Relaxed structures: HfSi2

In HfSi2, one Hf atom in 10 was replaced by Ni, Gd or Er. All runs used one cell of 30 atoms, in which the atoms and the lattice relaxed.

HfSi2 (C2/c), relaxed in PBEsol:
{"group": "C2/c", "cell": {"a": 3.651, "b": 14.351, "c": 3.634, "beta": 90.01}, "sites": [["Hf", "4e", 0, 0.1048, 0.25], ["Si", "4e", 0, 0.2503, 0.75], ["Si", "4e", 0, 0.4447, 0.25]]}

HfSi2 (C2/c), relaxed in HISS:
{"group": "C2/c", "cell": {"a": 3.652, "b": 14.555, "c": 3.62, "beta": 90.01}, "sites": [["Hf", "4e", 0, 0.1059, 0.25], ["Si", "4e", 0, 0.2505, 0.75], ["Si", "4e", 0, 0.4465, 0.25]]}

Ni substituting for Hf in HfSi2 (C2/c), 1 in 10, relaxed in PBEsol:
30
Lattice="3.6298 0 7.2371 -7.2584 0 3.618 -1.8149 -7.185 -3.6185" pbc="T T T"
Hf -1.83 -5.752 -2.686
Si -1.815 -3.631 -0.905
Si -3.791 -6.337 -0.808
Hf -1.799 -5.752 0.877
Ni -5.444 -4.992 0.904
Si -3.602 -3.608 0.905
Si 0.002 -3.645 0.904
Si -1.817 -0.785 0.94
Si -7.097 -6.337 2.616
Si -3.787 -6.347 2.599
Si 0 -6.453 2.714
Si -5.452 -3.624 2.743
Si -1.811 -3.637 2.704
Hf -3.634 -1.559 2.69
Hf 0 -1.552 2.714
Hf -7.266 -1.54 2.715
Hf -1.839 -5.741 4.474
Si -3.629 -3.638 4.523
Si -0.002 -3.645 4.524
Si -5.412 -0.811 4.532
Si -1.846 -0.811 4.514
Si 1.817 -0.785 4.487
Hf -5.419 -5.741 4.572
Si -5.447 -3.637 6.341
Si -1.806 -3.624 6.303
Hf 0.008 -1.54 6.331
Si -3.471 -6.347 6.446
Hf -3.624 -1.559 6.355
Si -3.656 -3.608 8.14
Si -1.814 -0.738 8.141

Ni substituting for Hf in HfSi2 (C2/c), 1 in 10, relaxed in r2SCAN:
30
Lattice="3.6437 0 7.2473 -7.2786 0 3.6193 -1.8218 -7.3177 -3.6236" pbc="T T T"
Hf -1.833 -5.843 -2.692
Si -1.821 -3.698 -0.907
Si -3.79 -6.497 -0.818
Hf -1.808 -5.843 0.879
Ni -5.46 -5.017 0.903
Si -3.608 -3.671 0.906
Si 0.002 -3.716 0.902
Si -1.818 -0.767 0.943
Si -7.13 -6.497 2.624
Si -3.78 -6.52 2.621
Si 0.001 -6.6 2.717
Si -5.467 -3.677 2.744
Si -1.817 -3.704 2.708
Hf -7.293 -1.581 2.714
Hf -3.639 -1.597 2.693
Hf 0.001 -1.602 2.717
Hf -1.839 -5.834 4.489
Si -3.638 -3.709 4.527
Si 0.001 -3.716 4.532
Si -5.43 -0.796 4.534
Si -1.846 -0.796 4.519
Si 1.821 -0.767 4.491
Hf -5.437 -5.834 4.565
Si -5.458 -3.704 6.345
Si -1.809 -3.677 6.309
Hf 0.017 -1.581 6.339
Si -3.496 -6.52 6.433
Hf -3.637 -1.597 6.36
Si -3.668 -3.671 8.148
Si -1.816 -0.736 8.15

Ni substituting for Hf in HfSi2 (C2/c), 1 in 10, relaxed in HSE06:
30
Lattice="3.6512 0 7.2405 -7.2914 0 3.6147 -1.8256 -7.3056 -3.6202" pbc="T T T"
Hf -1.838 -5.836 -2.688
Si -1.824 -3.692 -0.906
Si -3.807 -6.466 -0.812
Hf -1.81 -5.836 0.876
Ni -5.47 -5.019 0.901
Si -3.615 -3.672 0.904
Si 0.002 -3.712 0.901
Si -1.823 -0.777 0.943
Si -7.132 -6.466 2.615
Si -3.795 -6.492 2.611
Si 0.002 -6.585 2.714
Si -5.477 -3.675 2.738
Si -1.82 -3.697 2.706
Hf -7.305 -1.58 2.711
Hf -3.647 -1.595 2.689
Hf 0.002 -1.599 2.714
Hf -1.843 -5.826 4.483
Si -3.644 -3.704 4.522
Si 0.002 -3.712 4.527
Si -5.434 -0.794 4.53
Si -1.854 -0.794 4.513
Si 1.827 -0.777 4.486
Hf -5.445 -5.826 4.56
Si -5.468 -3.697 6.337
Si -1.811 -3.675 6.306
Hf 0.017 -1.58 6.333
Si -3.493 -6.492 6.432
Hf -3.641 -1.595 6.355
Si -3.673 -3.672 8.139
Si -1.818 -0.742 8.142

Ni substituting for Hf in HfSi2 (C2/c), 1 in 10, relaxed in HISS:
30
Lattice="3.6393 0 7.2097 -7.2656 0 3.5983 -1.8196 -7.2928 -3.6049" pbc="T T T"
Hf -1.833 -5.825 -2.676
Si -1.818 -3.685 -0.902
Si -3.795 -6.461 -0.809
Hf -1.803 -5.825 0.871
Ni -5.45 -5.003 0.897
Si -3.601 -3.666 0.899
Si 0.002 -3.706 0.898
Si -1.817 -0.768 0.939
Si -7.106 -6.461 2.603
Si -3.779 -6.493 2.604
Si 0.002 -6.578 2.703
Si -5.458 -3.668 2.724
Si -1.814 -3.69 2.694
Hf -7.28 -1.577 2.698
Hf -3.634 -1.592 2.677
Hf 0.002 -1.596 2.703
Hf -5.426 -5.815 4.54
Hf -1.836 -5.815 4.464
Si -3.631 -3.699 4.502
Si 0.002 -3.706 4.508
Si -5.414 -0.785 4.51
Si -1.848 -0.785 4.493
Si 1.821 -0.768 4.467
Si -5.448 -3.69 6.31
Si -1.804 -3.668 6.279
Hf -3.628 -1.592 6.327
Hf 0.019 -1.577 6.305
Si -3.483 -6.493 6.4
Si -3.66 -3.666 8.104
Si -1.811 -0.738 8.107

Gd substituting for Hf in HfSi2 (C2/c), 1 in 10, spin-polarized, relaxed in PBEsol:
30
Lattice="3.6743 0 7.2771 -7.3494 0 3.639 -1.8371 -7.2585 -3.6386" pbc="T T T"
Si -3.631 -6.493 -0.928
Si -1.837 -3.618 -0.91
Gd -5.512 -5.757 0.91
Hf -1.842 -5.727 0.928
Si -3.649 -3.599 0.921
Si -0.01 -3.63 0.909
Si -1.823 -0.803 0.906
Si -7.393 -6.493 2.748
Si 0 -6.467 2.729
Si -1.833 -3.613 2.738
Hf -7.366 -1.519 2.724
Hf -3.665 -1.512 2.731
Hf 0 -1.538 2.729
Si -3.644 -6.5 2.762
Si -5.515 -3.584 2.753
Hf -5.526 -5.729 4.535
Hf 1.842 -5.727 4.53
Si -3.675 -3.625 4.548
Si 0.009 -3.63 4.549
Si -5.541 -0.809 4.544
Hf -1.823 -5.729 4.562
Si -1.809 -0.809 4.553
Si 1.823 -0.803 4.552
Si -3.706 -6.5 6.335
Si -1.835 -3.584 6.344
Si -5.516 -3.613 6.359
Hf -3.684 -1.512 6.366
Hf 0.017 -1.519 6.373
Si -3.701 -3.599 8.176
Si -1.838 -0.836 8.187

Gd substituting for Hf in HfSi2 (C2/c), 1 in 10, spin-polarized, relaxed in r2SCAN:
30
Lattice="3.6824 0 7.2919 -7.3655 0 3.6463 -1.8412 -7.3959 -3.646" pbc="T T T"
Si -3.633 -6.656 -0.933
Si -1.841 -3.683 -0.911
Gd -5.524 -5.849 0.912
Hf -1.844 -5.817 0.931
Si -3.651 -3.659 0.923
Si -0.009 -3.698 0.912
Si -1.824 -0.79 0.905
Si 0 -6.62 2.735
Si -1.838 -3.679 2.743
Hf -7.383 -1.564 2.729
Hf -3.673 -1.555 2.737
Hf 0 -1.586 2.735
Si -7.415 -6.656 2.756
Si -3.645 -6.663 2.771
Si -5.526 -3.643 2.763
Hf -5.538 -5.82 4.543
Hf 1.844 -5.817 4.538
Hf -1.828 -5.82 4.572
Si -3.683 -3.69 4.558
Si 0.009 -3.698 4.558
Si -5.558 -0.796 4.553
Si -1.807 -0.796 4.562
Si 1.824 -0.79 4.564
Si -3.721 -6.663 6.344
Si -5.528 -3.679 6.372
Si -1.84 -3.643 6.352
Hf -3.693 -1.555 6.378
Hf 0.018 -1.564 6.387
Si -3.715 -3.659 8.192
Si -1.842 -0.829 8.204

Gd substituting for Hf in HfSi2 (C2/c), 1 in 10, spin-polarized, relaxed in HSE06:
30
Lattice="3.6902 0 7.2843 -7.3808 0 3.6424 -1.8451 -7.385 -3.6422" pbc="T T T"
Si -3.641 -6.635 -0.932
Si -1.845 -3.677 -0.911
Gd -5.536 -5.843 0.911
Hf -1.849 -5.809 0.93
Si -3.66 -3.657 0.922
Si -0.01 -3.694 0.911
Si -1.828 -0.798 0.904
Si 0 -6.6 2.732
Si -1.841 -3.672 2.741
Hf -7.398 -1.562 2.725
Hf -3.681 -1.553 2.734
Hf 0 -1.583 2.732
Si -7.43 -6.635 2.753
Si -3.653 -6.643 2.768
Si -5.537 -3.638 2.758
Hf -5.549 -5.812 4.538
Hf 1.849 -5.809 4.533
Si -5.569 -0.804 4.548
Hf -1.832 -5.812 4.568
Si -3.69 -3.686 4.553
Si 0.01 -3.694 4.553
Si -1.812 -0.804 4.558
Si 1.828 -0.798 4.559
Si -3.727 -6.643 6.337
Si -1.844 -3.638 6.347
Si -5.54 -3.672 6.365
Hf -3.7 -1.553 6.372
Hf 0.017 -1.562 6.38
Si -3.721 -3.657 8.183
Si -1.845 -0.836 8.195

Gd substituting for Hf in HfSi2 (C2/c), 1 in 10, spin-polarized, relaxed in HISS:
30
Lattice="3.6774 0 7.256 -7.355 0 3.6281 -1.8387 -7.3715 -3.628" pbc="T T T"
Si -3.628 -6.632 -0.928
Si -1.839 -3.669 -0.907
Gd -5.516 -5.831 0.907
Hf -1.842 -5.797 0.926
Si -0.011 -3.687 0.907
Si -3.647 -3.65 0.919
Si -1.82 -0.79 0.9
Si -7.404 -6.632 2.742
Si 0 -6.595 2.721
Si -1.835 -3.664 2.731
Si -5.518 -3.63 2.748
Hf -7.373 -1.56 2.714
Hf 0 -1.581 2.721
Hf -3.668 -1.55 2.723
Si -3.641 -6.639 2.757
Hf -5.529 -5.801 4.52
Hf 1.842 -5.797 4.516
Si -3.678 -3.679 4.535
Si 0.011 -3.687 4.535
Si -5.55 -0.796 4.53
Si -1.805 -0.796 4.54
Si 1.82 -0.79 4.542
Hf -1.826 -5.801 4.55
Si -3.715 -6.639 6.313
Si -5.52 -3.664 6.34
Si -1.837 -3.63 6.323
Hf -3.688 -1.55 6.347
Hf 0.018 -1.56 6.356
Si -3.708 -3.65 8.151
Si -1.839 -0.828 8.163
